Relaxed structures: Mg2GeHfO6

In Mg2GeHfO6, one Hf atom in 4 was replaced by Al, Ga or Bi. All runs used one cell of 40 atoms, in which the atoms and the lattice relaxed.

Al substituting for Hf in Mg2GeHfO6 (R3), 1 in 4, spin-polarized, relaxed in r2SCAN:
{"group": "R3", "cell": {"a": 10.18, "c": 13.804}, "sites": [["Al", "3a", 0, 0, 0.8444], ["Ge", "3a", 0, 0, 0.1507], ["Ge", "9b", 0.1715, 0.8283, 0.4841], ["Hf", "9b", 0.1664, 0.8317, 0.1907], ["Mg", "3a", 0, 0, 0.3586], ["Mg", "3a", 0, 0, 0.6469], ["Mg", "9b", 0.0077, 0.5024, 0.6432], ["Mg", "9b", 0.1656, 0.8314, 0.6922], ["O", "9b", 0.0015, 0.8128, 0.4199], ["O", "9b", 0.0181, 0.3494, 0.0854], ["O", "9b", 0.02, 0.8513, 0.0861], ["O", "9b", 0.0258, 0.6863, 0.5803], ["O", "9b", 0.0261, 0.1912, 0.5802], ["O", "9b", 0.1494, 0.0066, 0.2454], ["O", "9b", 0.1566, 0.1461, 0.7538], ["O", "9b", 0.1741, 0.0167, 0.9051]]}

Al substituting for Hf in Mg2GeHfO6 (R3), 1 in 4, spin-polarized, relaxed in PBEsol:
{"group": "R3", "cell": {"a": 10.201, "c": 13.807}, "sites": [["Al", "3a", 0, 0, 0.8449], ["Ge", "3a", 0, 0, 0.1506], ["Ge", "9b", 0.1716, 0.8282, 0.4839], ["Hf", "9b", 0.1665, 0.8317, 0.1908], ["Mg", "3a", 0, 0, 0.359], ["Mg", "3a", 0, 0, 0.6466], ["Mg", "9b", 0.0075, 0.502, 0.6428], ["Mg", "9b", 0.1661, 0.8312, 0.6923], ["O", "9b", 0.0005, 0.8121, 0.4197], ["O", "9b", 0.019, 0.3494, 0.0851], ["O", "9b", 0.0209, 0.8512, 0.086], ["O", "9b", 0.0249, 0.6863, 0.5806], ["O", "9b", 0.0259, 0.1911, 0.5802], ["O", "9b", 0.1489, 0.0057, 0.2456], ["O", "9b", 0.156, 0.1461, 0.7536], ["O", "9b", 0.1745, 0.0175, 0.9057]]}

Ga substituting for Hf in Mg2GeHfO6 (R3), 1 in 4, spin-polarized, relaxed in r2SCAN:
{"group": "R3", "cell": {"a": 10.217, "c": 13.782}, "sites": [["Ga", "3a", 0, 0, 0.8507], ["Ge", "3a", 0, 0, 0.1504], ["Ge", "9b", 0.1703, 0.8296, 0.4838], ["Hf", "9b", 0.1669, 0.832, 0.191], ["Mg", "3a", 0, 0, 0.3586], ["Mg", "3a", 0, 0, 0.6487], ["Mg", "9b", 0.0054, 0.5018, 0.6435], ["Mg", "9b", 0.167, 0.8315, 0.6917], ["O", "9b", 0.0003, 0.8131, 0.4197], ["O", "9b", 0.0193, 0.3504, 0.0851], ["O", "9b", 0.0207, 0.8518, 0.0858], ["O", "9b", 0.0251, 0.6857, 0.5796], ["O", "9b", 0.0259, 0.1894, 0.5798], ["O", "9b", 0.1486, 0.006, 0.2452], ["O", "9b", 0.1618, 0.149, 0.7519], ["O", "9b", 0.1699, 0.4851, 0.5735]]}

Ga substituting for Hf in Mg2GeHfO6 (R3), 1 in 4, spin-polarized, relaxed in PBEsol:
{"group": "R3", "cell": {"a": 10.235, "c": 13.796}, "sites": [["Ga", "3a", 0, 0, 0.851], ["Ge", "3a", 0, 0, 0.1504], ["Ge", "9b", 0.1704, 0.341, 0.4836], ["Hf", "9b", 0.1672, 0.8321, 0.1911], ["Mg", "3a", 0, 0, 0.359], ["Mg", "3a", 0, 0, 0.6485], ["Mg", "9b", 0.0053, 0.5015, 0.6431], ["Mg", "9b", 0.1674, 0.8313, 0.6918], ["O", "9b", 0.0203, 0.3503, 0.0848], ["O", "9b", 0.0214, 0.8516, 0.0858], ["O", "9b", 0.0242, 0.6856, 0.5798], ["O", "9b", 0.0258, 0.1895, 0.5797], ["O", "9b", 0.1463, 0.6673, 0.0863], ["O", "9b", 0.1483, 0.0052, 0.2453], ["O", "9b", 0.1611, 0.1487, 0.7516], ["O", "9b", 0.1704, 0.4846, 0.5742]]}

Bi substituting for Hf in Mg2GeHfO6 (R3), 1 in 4, spin-polarized, relaxed in r2SCAN:
{"group": "R3", "cell": {"a": 10.343, "c": 13.775}, "sites": [["Bi", "3a", 0, 0, 0.8673], ["Ge", "3a", 0, 0, 0.1485], ["Ge", "9b", 0.0043, 0.5018, 0.1496], ["Hf", "9b", 0.1662, 0.3338, 0.1909], ["Mg", "3a", 0, 0, 0.3576], ["Mg", "3a", 0, 0, 0.6477], ["Mg", "9b", 0.0014, 0.4991, 0.3591], ["Mg", "9b", 0.1675, 0.829, 0.978], ["O", "9b", 0.0203, 0.852, 0.0836], ["O", "9b", 0.0222, 0.181, 0.5778], ["O", "9b", 0.0245, 0.3549, 0.0841], ["O", "9b", 0.0246, 0.6873, 0.5777], ["O", "9b", 0.1427, 0.4567, 0.5784], ["O", "9b", 0.1451, 0.0036, 0.2436], ["O", "9b", 0.1494, 0.6694, 0.0846], ["O", "9b", 0.1687, 0.1485, 0.7524]]}

Bi substituting for Hf in Mg2GeHfO6 (R3), 1 in 4, spin-polarized, relaxed in PBEsol:
{"group": "R3", "cell": {"a": 10.36, "c": 13.787}, "sites": [["Bi", "3a", 0, 0, 0.8669], ["Ge", "3a", 0, 0, 0.1484], ["Ge", "9b", 0.0044, 0.502, 0.1494], ["Hf", "9b", 0.166, 0.3337, 0.1909], ["Mg", "3a", 0, 0, 0.358], ["Mg", "3a", 0, 0, 0.6473], ["Mg", "9b", 0.0011, 0.4989, 0.3595], ["Mg", "9b", 0.1674, 0.8288, 0.9777], ["O", "9b", 0.0211, 0.8518, 0.0835], ["O", "9b", 0.0218, 0.1813, 0.578], ["O", "9b", 0.024, 0.6874, 0.5777], ["O", "9b", 0.0251, 0.3546, 0.0841], ["O", "9b", 0.1431, 0.4568, 0.5788], ["O", "9b", 0.1449, 0.0029, 0.2437], ["O", "9b", 0.1499, 0.6705, 0.0846], ["O", "9b", 0.1684, 0.1485, 0.7518]]}
